Relaxed structures from a DFT study of Y on In's site in In2O3 (Ia-3); C2-symmetric In site, neutral

They can include metastable forms, forms that only their symmetry keeps from distorting, and reference structures, such as a clean host or a free molecule. Many lattices were held, and may come from another functional.

A supercell with the defect (31 In, 48 O and 1 Y atoms), relaxed in r2SCAN:
80
Lattice="0 0 -10.1756 0 10.1756 0 10.1756 0 0" pbc="T T T"
In 7.629 2.196 -10.173
O 3.694 1.359 -9.232
O 6.519 3.742 -9.205
O 1.426 6.418 -9.209
O 8.716 8.826 -9.206
O 4.129 8.688 -8.873
O 9.2 1.421 -8.831
O 0.973 3.651 -8.828
O 8.835 6.05 -8.755
O 6.07 6.498 -8.832
O 1.292 9.176 -8.781
O 6.422 0.966 -8.747
O 3.745 4.119 -8.749
In 5.099 2.559 -7.971
In 10.155 7.621 -7.981
Y 2.881 0 -7.632
In 7.966 0 -7.632
In 2.2 5.088 -7.632
In 7.294 5.088 -7.632
In 10.155 2.555 -7.282
In 5.099 7.616 -7.293
O 1.293 1.001 -6.483
O 8.835 4.126 -6.509
O 3.746 6.057 -6.515
O 6.422 9.209 -6.516
O 4.13 1.488 -6.391
O 6.07 3.677 -6.431
O 0.974 6.524 -6.435
O 9.199 8.755 -6.433
O 8.717 1.349 -6.058
O 1.426 3.757 -6.054
O 6.52 6.434 -6.058
O 3.694 8.817 -6.033
In 5.096 0.015 -5.075
In 10.149 0.018 -5.074
In 2.533 2.223 -5.065
In 7.628 2.897 -5.081
In 0.003 5.096 -5.087
In 5.089 5.09 -5.087
In 2.55 7.287 -5.081
In 7.629 7.98 -5.091
O 6.516 1.351 -4.105
O 3.663 3.754 -4.106
O 8.748 6.436 -4.12
O 1.421 8.839 -4.131
O 3.739 0.978 -3.654
O 0.967 1.431 -3.728
O 9.208 3.666 -3.741
O 6.431 4.121 -3.658
O 1.347 6.062 -3.66
O 4.121 6.513 -3.745
O 6.062 8.752 -3.744
O 8.827 9.207 -3.659
In 5.089 2.547 -2.882
In 10.174 7.631 -2.898
In 2.196 0 -2.544
In 7.285 0 -2.544
In 2.889 5.088 -2.544
In 7.979 5.088 -2.544
In 10.174 2.544 -2.191
In 5.089 7.629 -2.206
O 8.827 0.969 -1.429
O 1.346 4.113 -1.427
O 6.432 6.055 -1.43
O 0.966 8.744 -1.36
O 3.739 9.198 -1.435
O 6.062 1.423 -1.343
O 4.12 3.663 -1.343
O 9.208 6.511 -1.347
O 1.422 1.336 -0.957
O 8.748 3.74 -0.969
O 3.663 6.422 -0.982
O 6.516 8.824 -0.982
In 2.55 2.889 -0.007
In 0.003 5.08 -0.001
In 5.089 5.086 0
In 7.628 7.279 -0.007
In 2.532 7.953 -0.023
In 5.096 10.161 -0.013
In 10.149 10.158 -0.014

A supercell with the defect (63 In, 96 O and 1 Y atoms), relaxed in r2SCAN:
160
Lattice="-10.1756 -10.1756 0 -10.1756 0 -10.1756 0 -10.1756 -10.1756" pbc="T T T"
O -11.635 -11.522 -19.381
O -14.296 -13.839 -19.007
O -16.607 -16.233 -18.925
In -13.061 -15.259 -17.806
In -12.386 -10.176 -17.807
In -15.266 -12.719 -17.464
In -10.197 -7.622 -17.457
O -16.607 -14.293 -16.69
O -13.926 -11.147 -16.689
O -8.881 -9.178 -16.657
O -16.22 -18.864 -16.567
O -14.278 -16.676 -16.607
O -11.149 -11.598 -16.608
O -18.928 -16.597 -16.229
O -13.837 -13.915 -16.235
O -11.635 -8.829 -16.233
In -15.253 -20.336 -15.25
In -12.714 -17.458 -15.261
In -15.261 -15.26 -15.263
In -17.808 -13.062 -15.265
In -12.721 -12.375 -15.265
In -10.201 -10.159 -15.248
In -7.642 -7.954 -15.24
O -13.829 -19.001 -14.284
O -16.687 -16.597 -14.282
O -11.6 -13.917 -14.294
O -8.752 -11.514 -14.299
O -13.845 -8.831 -14.289
O -11.141 -16.686 -13.918
O -16.235 -13.833 -13.924
O -14.292 -11.601 -13.922
O -9.208 -8.746 -13.904
O -11.149 -6.514 -13.918
O -13.917 -16.231 -13.836
O -19.008 -14.291 -13.836
O -8.829 -14.291 -13.837
O -11.523 -11.147 -13.833
O -6.434 -9.199 -13.828
In -15.26 -17.803 -13.059
In -10.174 -12.718 -13.065
In -17.465 -15.263 -12.72
In -12.371 -15.263 -12.72
In -13.065 -10.174 -12.722
In -7.978 -10.175 -12.717
In -2.889 -10.178 -12.718
In -12.378 -5.088 -12.72
In -10.174 -17.808 -12.374
In -15.26 -12.724 -12.381
In -5.091 -12.718 -12.377
In -10.18 -7.63 -12.368
O -11.523 -19.38 -11.606
O -8.829 -16.236 -11.602
O -13.917 -14.295 -11.603
O -16.609 -11.152 -11.61
O -6.435 -11.147 -11.602
O -11.522 -9.206 -11.6
O -8.832 -6.06 -11.603
O -11.142 -13.841 -11.521
O -19.383 -11.605 -11.535
O -9.206 -11.603 -11.52
O -14.291 -8.751 -11.521
O -4.117 -8.75 -11.517
O -6.059 -6.518 -11.515
O -11.15 -3.662 -11.521
O -16.687 -13.93 -11.158
O -13.829 -11.526 -11.155
O -3.669 -11.52 -11.15
O -11.599 -16.611 -11.145
O -6.516 -13.919 -11.146
O -8.752 -8.833 -11.139
O -11.606 -6.433 -11.145
In -7.625 -17.461 -10.184
In -10.172 -15.268 -10.173
In -5.089 -15.262 -10.175
In -12.714 -13.069 -10.178
In -17.817 -12.397 -10.2
In -7.633 -12.377 -10.175
In -15.253 -10.19 -10.189
In -10.177 -10.177 -10.174
In -5.091 -10.175 -10.176
In -12.722 -7.978 -10.175
In -2.545 -7.977 -10.174
In -7.632 -7.289 -10.174
In -10.177 -5.092 -10.179
In -5.086 -5.092 -10.177
In -12.73 -2.891 -10.181
O -8.748 -13.922 -9.204
O -11.603 -11.523 -9.205
O -16.656 -8.816 -9.233
O -6.517 -8.833 -9.203
O -13.833 -6.429 -9.206
O -3.661 -6.436 -9.204
O -8.752 -3.754 -9.21
O -16.219 -11.663 -8.872
O -9.201 -16.698 -8.828
O -14.279 -13.851 -8.832
O -6.061 -11.603 -8.833
O -3.751 -9.204 -8.75
O -11.15 -8.75 -8.831
O -0.974 -8.754 -8.831
O -9.206 -6.516 -8.832
O -11.524 -4.121 -8.755
O -8.881 -0.998 -8.782
O -11.513 -14.297 -8.749
O -8.834 -11.149 -8.748
O -13.924 -9.21 -8.747
O -6.431 -6.058 -8.749
In -10.176 -12.721 -7.975
In -15.25 -7.616 -7.971
In -5.09 -7.633 -7.974
In -10.197 -2.553 -7.983
In -7.976 -15.265 -7.63
Y -17.468 -10.176 -7.632
In -12.376 -10.176 -7.632
In -7.291 -10.176 -7.632
In -7.976 -5.087 -7.634
In -2.885 -5.092 -7.634
In -10.176 -7.63 -7.289
In -5.075 -2.56 -7.292
O -13.924 -11.141 -6.517
O -8.834 -9.203 -6.515
O -11.513 -6.054 -6.514
O -1.348 -6.054 -6.508
O -6.432 -4.118 -6.514
O -9.206 -13.835 -6.431
O -11.15 -11.601 -6.433
O -6.062 -8.749 -6.431
O -4.12 -6.512 -6.432
O -9.202 -3.653 -6.435
O -6.517 -11.519 -6.061
O -11.603 -8.829 -6.059
O -8.748 -6.429 -6.06
O -3.658 -3.746 -6.057
O -6.48 -1.36 -6.03
In -12.722 -12.373 -5.089
In -10.177 -10.174 -5.089
In -5.091 -10.176 -5.088
In -7.634 -7.974 -5.089
In -2.554 -7.284 -5.083
In -10.172 -5.083 -5.09
In -5.089 -5.089 -5.088
In -0.002 -5.084 -5.085
In -7.625 -2.89 -5.079
O -8.752 -11.518 -4.124
O -6.516 -6.433 -4.117
O -1.43 -3.743 -4.118
O -11.521 -11.145 -3.663
O -6.436 -9.204 -3.662
O -9.207 -8.748 -3.743
O -3.747 -6.058 -3.66
O -6.056 -3.667 -3.74
O -4.115 -1.424 -3.742
In -10.18 -12.721 -2.895
In -5.091 -7.634 -2.887
In -7.978 -10.176 -2.547
In -7.286 -5.088 -2.544
O -3.748 -4.118 -1.428
O -6.055 -6.509 -1.348
O -8.752 -8.837 -0.965
In -0.025 -0.016 -0.015

A supercell with the defect (31 In, 48 O and 1 Y atoms), relaxed in HSE06:
80
Lattice="0 0 -10.1514 0 10.1514 0 10.1514 0 0" pbc="T T T"
In 7.61 2.19 -10.148
O 3.684 1.357 -9.208
O 6.502 3.732 -9.181
O 1.421 6.403 -9.186
O 8.696 8.805 -9.183
O 9.175 1.417 -8.809
O 0.972 3.643 -8.807
O 6.056 6.482 -8.81
O 4.117 8.671 -8.85
O 1.29 9.152 -8.761
O 6.406 0.966 -8.728
O 3.735 4.108 -8.73
O 8.812 6.038 -8.735
In 5.086 2.553 -7.954
In 10.13 7.603 -7.964
Y 2.875 0 -7.614
In 7.947 0 -7.614
In 2.193 5.076 -7.614
In 7.274 5.076 -7.613
In 10.13 2.548 -7.263
In 5.086 7.598 -7.273
O 1.291 1 -6.466
O 8.812 4.114 -6.493
O 3.735 6.043 -6.498
O 6.406 9.185 -6.499
O 4.118 1.481 -6.378
O 6.056 3.669 -6.417
O 0.972 6.508 -6.42
O 9.174 8.734 -6.419
O 8.697 1.347 -6.045
O 1.421 3.748 -6.041
O 6.502 6.419 -6.045
O 3.684 8.795 -6.02
In 5.083 0.014 -5.062
In 10.125 0.017 -5.063
In 2.526 2.216 -5.053
In 7.608 2.89 -5.069
In 0.002 5.084 -5.075
In 5.076 5.078 -5.075
In 2.543 7.268 -5.068
In 7.61 7.962 -5.079
O 6.498 1.348 -4.094
O 3.654 3.744 -4.095
O 8.728 6.421 -4.108
O 1.416 8.817 -4.118
O 0.965 1.427 -3.719
O 9.182 3.658 -3.732
O 6.416 4.109 -3.651
O 1.343 6.049 -3.653
O 4.109 6.497 -3.735
O 6.049 8.732 -3.734
O 8.805 9.183 -3.652
O 3.729 0.977 -3.646
In 5.076 2.54 -2.876
In 10.149 7.613 -2.891
In 2.189 0 -2.538
In 7.266 0 -2.538
In 2.882 5.076 -2.538
In 7.96 5.076 -2.538
In 10.149 2.538 -2.185
In 5.076 7.611 -2.199
O 8.805 0.968 -1.424
O 1.343 4.102 -1.423
O 6.416 6.042 -1.425
O 0.965 8.724 -1.357
O 3.729 9.175 -1.43
O 6.049 1.419 -1.341
O 4.108 3.655 -1.341
O 9.183 6.493 -1.344
O 1.416 1.334 -0.957
O 8.728 3.73 -0.968
O 3.655 6.408 -0.981
O 6.498 8.803 -0.981
In 2.543 2.884 -0.007
In 0.002 5.068 -0.001
In 5.076 5.074 -0.001
In 7.608 7.261 -0.007
In 2.526 7.935 -0.022
In 5.083 10.138 -0.014
In 10.125 10.134 -0.013

A supercell with the defect (31 In, 48 O and 1 Y atoms), relaxed in PBEsol:
80
Lattice="0 0 -10.1698 0 10.1698 0 10.1698 0 0" pbc="T T T"
In 7.624 2.193 -10.167
O 3.686 1.354 -9.22
O 6.513 3.739 -9.199
O 1.423 6.417 -9.202
O 8.712 8.821 -9.199
O 4.123 8.688 -8.865
O 9.192 1.419 -8.825
O 0.973 3.65 -8.823
O 8.829 6.048 -8.752
O 6.067 6.493 -8.827
O 1.295 9.175 -8.772
O 6.416 0.967 -8.743
O 3.742 4.115 -8.745
In 5.095 2.557 -7.968
In 10.149 7.619 -7.979
Y 2.883 0 -7.628
In 7.962 0 -7.627
In 2.196 5.085 -7.627
In 7.287 5.085 -7.627
In 10.15 2.551 -7.275
In 5.095 7.613 -7.288
O 1.296 0.995 -6.482
O 8.829 4.122 -6.503
O 3.742 6.056 -6.51
O 6.416 9.203 -6.511
O 4.124 1.483 -6.39
O 6.066 3.676 -6.427
O 0.974 6.518 -6.432
O 9.192 8.751 -6.43
O 8.713 1.349 -6.056
O 1.424 3.753 -6.052
O 6.513 6.43 -6.056
O 3.686 8.816 -6.036
In 5.092 0.015 -5.073
In 10.144 0.018 -5.073
In 2.531 2.218 -5.063
In 7.623 2.897 -5.078
In 0.002 5.093 -5.084
In 5.086 5.087 -5.084
In 2.548 7.283 -5.079
In 7.623 7.977 -5.088
O 6.51 1.35 -4.102
O 3.662 3.751 -4.103
O 8.744 6.432 -4.116
O 1.418 8.834 -4.126
O 3.736 0.977 -3.655
O 0.967 1.429 -3.727
O 9.201 3.665 -3.739
O 6.427 4.118 -3.657
O 1.345 6.06 -3.66
O 4.116 6.509 -3.743
O 6.058 8.748 -3.742
O 8.821 9.2 -3.659
In 5.085 2.545 -2.882
In 10.168 7.627 -2.898
In 2.192 0 -2.542
In 7.278 0 -2.542
In 2.888 5.085 -2.543
In 7.976 5.085 -2.543
In 10.168 2.543 -2.188
In 5.085 7.625 -2.202
O 8.822 0.969 -1.426
O 1.345 4.11 -1.424
O 6.427 6.052 -1.428
O 0.967 8.741 -1.358
O 3.736 9.193 -1.431
O 6.058 1.42 -1.342
O 4.115 3.661 -1.342
O 9.201 6.506 -1.346
O 1.419 1.336 -0.959
O 8.744 3.738 -0.969
O 3.662 6.419 -0.982
O 6.51 8.819 -0.982
In 2.548 2.888 -0.006
In 0.002 5.077 -0.001
In 5.086 5.083 -0.001
In 7.623 7.272 -0.007
In 2.531 7.952 -0.021
In 5.092 10.155 -0.012
In 10.144 10.152 -0.012
